Computed properties of NbRuIr2 (P4/mmm)

The starting structure is a calculated one from the Open Quantum Materials Database.

How was it computed?
Our DFT code relaxed the cell in r2SCAN, with our DFT code's soft PAW datasets, plane waves to 500 eV, Gaussian smearing of 0.1 eV. A copy was also relaxed with the hybrid HSE06 (our DFT code).

Computing times, on virtual CPUs of a shared AMD EPYC server
Method | k-points | One run
r2SCAN (our DFT code) | 10×10×10 | 32 s on 1 CPU
TM (VASP) | 10×10×10 | not given
SCAN (VASP) | 10×10×10 | not given
HISS+SOC (our DFT code) | 8×8×8 | 97 s on 12 CPUs
HSE06 (our DFT code) | 8×8×8 | 27 s on 4 CPUs
One run is the wall time to compute the 4-atom cell from scratch, at fixed geometry with those k-points, plus any analysis of its bands, orbitals and charges, which differs between methods.

The plasma energy is the unscreened one, from the bands' slopes on the Fermi surface, which was sampled on a fine grid of its own, and not on the k-mesh. It is not the plasmon's energy, which is shifted by transitions between bands. Among metals that have been measured, Drude fits to optical data mostly come within 10% of such values for simple and noble metals. They are up to about 40% lower for transition metals and their compounds, and lower still for strongly correlated ones. The mean over directions is a root mean square. Spin-orbit coupling can matter with Ir: in tests on metals with 5d elements, it lowered the plasma energy by 5% typically and 17% at most. The resistivity is only the part that phonons cause in a perfect, ordered crystal, by the Boltzmann equation with harmonic phonons and no thermal expansion. In tests, half of 74 compounds measured 1.1 to 2 times r2SCAN's value, or 1.2 to 2.1 times PBEsol's, in part from their defects. A quarter measured more, carbides often several times as much, and a few about a third less than was computed. Spin-orbit coupling is left out, and can matter with Ir: in tests with Ta, W, Re, Ir and Pt, leaving it out put the resistivity 4 to 36% low. The mean over directions is the inverse of the mean conductivity, and is near a polycrystal's value. HSE06 tends to make a metal's bands too wide and its moments too large, so a GGA is often nearer to measurement.

Where are the atoms?
The crystal is tetragonal, P4/mmm (No. 123), with a = 3.881 Å, c = 3.905 Å. Its sites are Nb 1a (0, 0, 0); Ru 1c (1/2, 1/2, 0); Ir 2e (0, 1/2, 1/2).

What does the calculation predict?
Property | Method and value
Formation energy (eV/atom) | r2SCAN gives −0.545, HSE06 gives −0.641
Volume per atom (Å³) | r2SCAN gives 14.70, HSE06 gives 14.48
Resistivity from phonons at 300 K (mean over directions), in μΩ cm | r2SCAN gives 10.2
Drude plasma energy (mean over directions), in eV | r2SCAN gives 6.18

It has no band gap in r2SCAN, and the states at the Fermi level are mainly Ir d and Ru d. It has none in HISS+SOC or HSE06 either.

What is known of its stability?
At 0 K, r2SCAN finds no imaginary vibration in a supercell of 108 atoms.